Magnetic moments of Mg2VFeO5 (C2)

The starting structure is that of Ca2MnAlO5 (Ima2), with Al replaced by V, Mn replaced by Fe, and Ca replaced by Mg.

VASP relaxed the atoms and the lattice in PBE+U, with PBE PAW potentials (O, Mg, V_pv, Fe_pv), a 520 eV cutoff, Gaussian smearing of 0.05 eV, U = 3.25 eV on V d, U = 5.3 eV on Fe d and 5×5×5 k-points along the computed cell's own vectors. r2SCAN was run once at that geometry, with no U, from the same starting spins. The spins are collinear and spin–orbit coupling is left out, so no moment has an orbital part. An atom's moment is the part within a sphere round it, so the atoms' moments needn't add up to the cell's. In a test, such moments on V to Ni lay typically 0.2 to 0.4 μB from measured ordered moments. In a test, a search of spin orders like the one below ended with antiparallel spins for three in four known antiferromagnets, and with parallel ones for seven in eight ferromagnets.

Computing times, on virtual CPUs of a shared server
Method | k-points | Work | Runs | Total CPU time
PBE+U (VASP) | 5×5×5 | 1 cell of 18 atoms, relaxed | 7 | 2.9 h
r2SCAN (VASP) | 5×5×5 | 1 cell of 18 atoms, fixed geometry | 1 | 41 min
A total includes any relaxation, mostly from another method's geometry, and further runs for band edges, spin states, other properties or references, whose cells and meshes can differ.

The relaxed crystal lies within 0.1 Å of the higher symmetry Ima2. In a test of crystals so near a higher symmetry, about one in twenty had stopped over 1 meV per atom short of its minimum. The PBE+U formation energy is against the pure elements, each relaxed by the same method but with no U on V or Fe. It includes the fitted corrections of Wang et al. (2021) that the Materials Project uses: −0.687 eV for each O, −1.700 eV for each V and −2.256 eV for each Fe. In a test on known compounds, such values lay typically 0.05 eV per atom from measured enthalpies, and over 0.18 in one case of ten. It doesn't show whether the crystal is stable against other compounds.

The crystal is monoclinic, C2 (No. 5), with a = 14.801 Å, b = 5.375 Å, c = 5.284 Å, β = 110.9°. These and the sites are of the conventional cell, and the computed one has 18 atoms.

Element | Site | Position | Spin moment in PBE+U (μB) | Spin moment in r2SCAN (μB)
O | 4c | 0.2501, 0.9208, 0.1169 | −0.01 | 0.00
O | 4c | 0.1405, 0.4117, 0.2868 | 0.04 | 0.06
O | 4c | 0.3597, 0.4117, 0.5065 | −0.07 | −0.08
O | 4c | 0.0478, 0.2461, 0.7799 | −0.02 | −0.03
O | 4c | 0.4525, 0.2461, 0.1845 | 0.02 | 0.04
Mg | 4c | 0.1181, 0.0364, 0.1139 | 0.00 | 0.00
Mg | 4c | 0.3818, 0.0363, 0.3776 | 0.00 | 0.00
V | 4c | 0.2504, 0.5616, 0.2341 | 1.91 | 1.85
Fe | 2a | 0, 0.4894, 0 | 4.24 | 4.02
Fe | 2b | 0, 0.9893, 1/2 | −4.22 | −3.99

Property | Method and value
Net spin moment of the 18-atom cell | PBE+U gives 4.00 μB, r2SCAN gives 4.00 μB
Formation energy | PBE+U gives −2.394 eV/atom
Volume | PBE+U gives 10.91 Å³ per atom

In PBE+U the state given has antiparallel spins that don't cancel, and a gap at the computed k-points. Its spins started with sizes of 3 μB on V and 5 μB on Fe. The crystal was first relaxed from a start with parallel spins, and two other patterns of signs were then tried at that geometry. The lower lay 74 meV per atom of Fe or V below the first state, so it was relaxed in its turn and is the one given. The first had parallel spins, with a net moment of 14.00 μB for this cell. An order that wasn't tried may lie lower. The relaxation kept the symmetry of the atoms and their starting spins. Any distortions of under 0.02 Å were then averaged out. The crystal started in the space group Ima2 and ended in C2. That change may belong to this one state at 0 K, and need not be seen in a sample.